Relaxed structures: BiSb3Te6

Biaxial strain was applied to BiSb3Te6 in the (0001) plane. Positive strain is tensile. The atoms and the rest of the lattice relaxed, so that the only stress is the imposed one.

BiSb3Te6 (R3m), relaxed in PBE+D3(BJ) (Quantum ESPRESSO):
{"group": "R3m", "cell": {"a": 4.304, "c": 59.718}, "sites": [["Bi", "3a", 0, 0, 0.1997], ["Sb", "3a", 0, 0, 0.3012], ["Sb", "3a", 0, 0, 0.6996], ["Sb", "3a", 0, 0, 0.7993], ["Te", "3a", 0, 0, 0.0004], ["Te", "3a", 0, 0, 0.1042], ["Te", "3a", 0, 0, 0.3948], ["Te", "3a", 0, 0, 0.4985], ["Te", "3a", 0, 0, 0.6061], ["Te", "3a", 0, 0, 0.8963]]}

BiSb3Te6 (R3m), -1.5% biaxial strain in the (0001) plane, relaxed in PBE+D3(BJ) (Quantum ESPRESSO):
{"group": "R3m", "cell": {"a": 4.239, "c": 60.71}, "sites": [["Bi", "3a", 0, 0, 0.8004], ["Sb", "3a", 0, 0, 0.2006], ["Sb", "3a", 0, 0, 0.3005], ["Sb", "3a", 0, 0, 0.6988], ["Te", "3a", 0, 0, 0.1038], ["Te", "3a", 0, 0, 0.3939], ["Te", "3a", 0, 0, 0.5015], ["Te", "3a", 0, 0, 0.6053], ["Te", "3a", 0, 0, 0.8957], ["Te", "3a", 0, 0, 0.9996]]}

BiSb3Te6 (R3m), -3% biaxial strain in the (0001) plane, relaxed in PBE+D3(BJ) (Quantum ESPRESSO):
{"group": "R3m", "cell": {"a": 4.174, "c": 61.647}, "sites": [["Bi", "3a", 0, 0, 0.8004], ["Sb", "3a", 0, 0, 0.2006], ["Sb", "3a", 0, 0, 0.3005], ["Sb", "3a", 0, 0, 0.6987], ["Te", "3a", 0, 0, 0.1037], ["Te", "3a", 0, 0, 0.3939], ["Te", "3a", 0, 0, 0.5015], ["Te", "3a", 0, 0, 0.6053], ["Te", "3a", 0, 0, 0.8957], ["Te", "3a", 0, 0, 0.9996]]}

BiSb3Te6 (R3m), -4.5% biaxial strain in the (0001) plane, relaxed in PBE+D3(BJ) (Quantum ESPRESSO):
{"group": "R3m", "cell": {"a": 4.109, "c": 62.47}, "sites": [["Bi", "3a", 0, 0, 0.8003], ["Sb", "3a", 0, 0, 0.2006], ["Sb", "3a", 0, 0, 0.3005], ["Sb", "3a", 0, 0, 0.6988], ["Te", "3a", 0, 0, 0.1034], ["Te", "3a", 0, 0, 0.3942], ["Te", "3a", 0, 0, 0.5015], ["Te", "3a", 0, 0, 0.6051], ["Te", "3a", 0, 0, 0.8959], ["Te", "3a", 0, 0, 0.9996]]}

BiSb3Te6 (R3m), -4.5% biaxial strain in the (0001) plane, other dimensions held, relaxed in PBE+D3(BJ) (Quantum ESPRESSO) (doubtful):
{"group": "R3m", "cell": {"a": 4.109, "c": 59.734}, "sites": [["Bi", "3a", 0, 0, 0.7999], ["Sb", "3a", 0, 0, 0.2011], ["Sb", "3a", 0, 0, 0.3001], ["Sb", "3a", 0, 0, 0.6992], ["Te", "3a", 0, 0, 0.1021], ["Te", "3a", 0, 0, 0.3954], ["Te", "3a", 0, 0, 0.5016], ["Te", "3a", 0, 0, 0.6039], ["Te", "3a", 0, 0, 0.8972], ["Te", "3a", 0, 0, 0.9996]]}
